Orthorhombic AlNbTe4 from first principles

AlNbTe4 was built from AlNbS4 (I222; itself made from SiSe2 by substitution) by replacing S by Te.

Method
VASP relaxed the cell in rev-vdW-DF2, with PBE PAW potentials (Al, Nb_sv, Te), a 520 eV cutoff, Gaussian smearing of 0.02 eV. That geometry also served for the hybrid HSE06@PBE (GPAW), r2SCAN (GPAW) and LDA (GPAW).

Computing times, on virtual CPUs of a shared server
Method | k-points | One run
rev-vdW-DF2 (VASP) | 7×7×7 | not given
LDA (GPAW) | 7×7×7 | 2.7 min on 2 CPUs
r2SCAN (GPAW) | 7×7×7 | 6.4 min on 2 CPUs
HSE06@PBE (GPAW) | 4×4×4 | 6.7 min on 2 CPUs
One run is the wall time to compute the 6-atom cell from scratch, at fixed geometry with those k-points, plus any analysis of its bands, orbitals and charges, which differs between methods.

Spin-orbit coupling is left out of the properties listed below, though the crystal holds Te.

Structure
Orthorhombic, I222 (No. 23), with a = 5.913 Å, b = 6.115 Å, c = 11.546 Å
Al 2d (0, 1/2, 0)
Te 8k (0.258, 0.246, 0.1326)
Nb 2a (0, 0, 0)

Properties
Band gap (eV): rev-vdW-DF2 gives 0.42, HSE06@PBE gives 1.29, r2SCAN gives 0.64, LDA gives 0.37
Formation energy (eV/atom): rev-vdW-DF2 gives −0.199
Volume per atom (Å³): rev-vdW-DF2 gives 34.79
Harmonic-mean electron mass (m_e): LDA gives 0.779
Harmonic-mean hole mass (m_e): LDA gives 0.77

In rev-vdW-DF2 the gap is indirect; the valence edge is mainly Te p; the conduction edge is mainly Nb d.